Relaxed structures: TiNb2Ru3

In TiNb2Ru3, a fraction x of the Ru atoms was replaced by Ni. Every composition used one cell of 12 atoms with 6 of these sites, and the atoms and the lattice relaxed.

TiNb2Ru3 (P4/mmm), relaxed in r2SCAN (our DFT code):
{"group": "P4/mmm", "cell": {"a": 3.06, "c": 9.801}, "sites": [["Nb", "2g", 0, 0, 0.3278], ["Ru", "1d", 0.5, 0.5, 0.5], ["Ru", "2h", 0.5, 0.5, 0.1549], ["Ti", "1a", 0, 0, 0]]}

TiNb2Ru3 (P4/mmm), relaxed in r2SCAN+rVV10 (our DFT code):
{"group": "P4/mmm", "cell": {"a": 3.052, "c": 9.775}, "sites": [["Nb", "2g", 0, 0, 0.3278], ["Ru", "1d", 0.5, 0.5, 0.5], ["Ru", "2h", 0.5, 0.5, 0.1549], ["Ti", "1a", 0, 0, 0]]}

TiNb2Ru3 (P4/mmm), relaxed in HSE06 (our DFT code):
{"group": "P4/mmm", "cell": {"a": 3.053, "c": 9.706}, "sites": [["Nb", "2g", 0, 0, 0.3279], ["Ru", "1d", 0.5, 0.5, 0.5], ["Ru", "2h", 0.5, 0.5, 0.155], ["Ti", "1a", 0, 0, 0]]}

TiNb2Ru3 (P4/mmm), relaxed in HSE12s (our DFT code):
{"group": "P4/mmm", "cell": {"a": 3.077, "c": 9.487}, "sites": [["Nb", "2g", 0, 0, 0.3283], ["Ru", "1d", 0.5, 0.5, 0.5], ["Ru", "2h", 0.5, 0.5, 0.1572], ["Ti", "1a", 0, 0, 0]]}

Ti2Nb4NiRu5 (I4/mmm), unstable to distortion according to a learned potential, relaxed in PBEsol (our DFT code):
{"group": "I4/mmm", "cell": {"a": 4.254, "c": 19.611}, "sites": [["Nb", "8g", 0, 0.5, 0.0859], ["Ni", "2b", 0, 0, 0.5], ["Ru", "2a", 0, 0, 0], ["Ru", "4e", 0, 0, 0.1728], ["Ru", "4e", 0, 0, 0.3271], ["Ti", "4d", 0, 0.5, 0.25]]}

Ti2Nb4NiRu5 (I4/mmm), unstable to distortion according to a learned potential, relaxed in BEEF-vdW (VASP):
{"group": "I4/mmm", "cell": {"a": 4.32, "c": 19.764}, "sites": [["Nb", "8g", 0, 0.5, 0.0855], ["Ni", "2b", 0, 0, 0.5], ["Ru", "2a", 0, 0, 0], ["Ru", "4e", 0, 0, 0.1726], ["Ru", "4e", 0, 0, 0.3275], ["Ti", "4d", 0, 0.5, 0.25]]}

TiNb2Ni2Ru (I4/mmm), relaxed in PBEsol (our DFT code):
{"group": "I4/mmm", "cell": {"a": 4.01, "c": 20.953}, "sites": [["Nb", "8g", 0, 0.5, 0.0853], ["Ni", "2a", 0, 0, 0], ["Ni", "2b", 0, 0, 0.5], ["Ni", "4e", 0, 0, 0.3244], ["Ru", "4e", 0, 0, 0.1749], ["Ti", "4d", 0, 0.5, 0.25]]}

TiNb2Ni2Ru (I4/mmm), relaxed in BEEF-vdW (VASP):
{"group": "I4/mmm", "cell": {"a": 4.073, "c": 21.192}, "sites": [["Nb", "8g", 0, 0.5, 0.0855], ["Ni", "2a", 0, 0, 0], ["Ni", "2b", 0, 0, 0.5], ["Ni", "4e", 0, 0, 0.3243], ["Ru", "4e", 0, 0, 0.1749], ["Ti", "4d", 0, 0.5, 0.25]]}

TiNb2Ni2Ru (I4/mmm), relaxed in r2SCAN+rVV10 (our DFT code):
{"group": "I4/mmm", "cell": {"a": 4.03, "c": 20.962}, "sites": [["Nb", "8g", 0, 0.5, 0.0854], ["Ni", "2a", 0, 0, 0], ["Ni", "2b", 0, 0, 0.5], ["Ni", "4e", 0, 0, 0.3234], ["Ru", "4e", 0, 0, 0.175], ["Ti", "4d", 0, 0.5, 0.25]]}

TiNb2Ni2Ru (I4/mmm), relaxed in HSE06 (our DFT code):
{"group": "I4/mmm", "cell": {"a": 4.033, "c": 20.923}, "sites": [["Nb", "8g", 0, 0.5, 0.086], ["Ni", "2a", 0, 0, 0], ["Ni", "2b", 0, 0, 0.5], ["Ni", "4e", 0, 0, 0.3214], ["Ru", "4e", 0, 0, 0.1752], ["Ti", "4d", 0, 0.5, 0.25]]}

TiNb2Ni2Ru (I4/mmm), relaxed in HSE12s (our DFT code):
{"group": "I4/mmm", "cell": {"a": 4.03, "c": 20.855}, "sites": [["Nb", "8g", 0, 0.5, 0.086], ["Ni", "2a", 0, 0, 0], ["Ni", "2b", 0, 0, 0.5], ["Ni", "4e", 0, 0, 0.3208], ["Ru", "4e", 0, 0, 0.175], ["Ti", "4d", 0, 0.5, 0.25]]}

Ti2Nb4Ni5Ru (I4mm), relaxed in PBEsol (our DFT code):
{"group": "I4mm", "cell": {"a": 3.959, "c": 21.122}, "sites": [["Nb", "4b", 0, 0.5, 0.1645], ["Nb", "4b", 0, 0.5, 0.3365], ["Ni", "2a", 0, 0, 0.0741], ["Ni", "2a", 0, 0, 0.2507], ["Ni", "2a", 0, 0, 0.4247], ["Ni", "2a", 0, 0, 0.7518], ["Ni", "2a", 0, 0, 0.9257], ["Ru", "2a", 0, 0, 0.5733], ["Ti", "4b", 0, 0.5, 0.4988]]}

Ti2Nb4Ni5Ru (I4mm), relaxed in BEEF-vdW (VASP):
{"group": "I4mm", "cell": {"a": 4.025, "c": 21.352}, "sites": [["Nb", "4b", 0, 0.5, 0.1644], ["Nb", "4b", 0, 0.5, 0.3366], ["Ni", "2a", 0, 0, 0.0737], ["Ni", "2a", 0, 0, 0.2505], ["Ni", "2a", 0, 0, 0.4247], ["Ni", "2a", 0, 0, 0.7519], ["Ni", "2a", 0, 0, 0.9263], ["Ru", "2a", 0, 0, 0.5732], ["Ti", "4b", 0, 0.5, 0.4989]]}

TiNb2Ni3 (P4/mmm), relaxed in r2SCAN (our DFT code):
{"group": "P4/mmm", "cell": {"a": 2.744, "c": 10.948}, "sites": [["Nb", "2g", 0, 0, 0.329], ["Ni", "1d", 0.5, 0.5, 0.5], ["Ni", "2h", 0.5, 0.5, 0.1539], ["Ti", "1a", 0, 0, 0]]}

TiNb2Ni3 (P4/mmm), relaxed in PBEsol (our DFT code):
{"group": "P4/mmm", "cell": {"a": 2.723, "c": 10.915}, "sites": [["Nb", "2g", 0, 0, 0.3292], ["Ni", "1d", 0.5, 0.5, 0.5], ["Ni", "2h", 0.5, 0.5, 0.1558], ["Ti", "1a", 0, 0, 0]]}

TiNb2Ni3 (P4/mmm), relaxed in BEEF-vdW (VASP):
{"group": "P4/mmm", "cell": {"a": 2.769, "c": 11.051}, "sites": [["Nb", "2g", 0, 0, 0.3291], ["Ni", "1d", 0.5, 0.5, 0.5], ["Ni", "2h", 0.5, 0.5, 0.1553], ["Ti", "1a", 0, 0, 0]]}

TiNb2Ni3 (P4/mmm), relaxed in r2SCAN+rVV10 (our DFT code):
{"group": "P4/mmm", "cell": {"a": 2.735, "c": 10.92}, "sites": [["Nb", "2g", 0, 0, 0.329], ["Ni", "1d", 0.5, 0.5, 0.5], ["Ni", "2h", 0.5, 0.5, 0.154], ["Ti", "1a", 0, 0, 0]]}

TiNb2Ni3 (P4/mmm), relaxed in HSE12s (our DFT code) (doubtful: it relaxed to a cell whose proportions differ from the given one's by over 8%):
{"group": "P4/mmm", "cell": {"a": 2.815, "c": 10.371}, "sites": [["Nb", "2g", 0, 0, 0.3251], ["Ni", "1d", 0.5, 0.5, 0.5], ["Ni", "2h", 0.5, 0.5, 0.1376], ["Ti", "1a", 0, 0, 0]]}
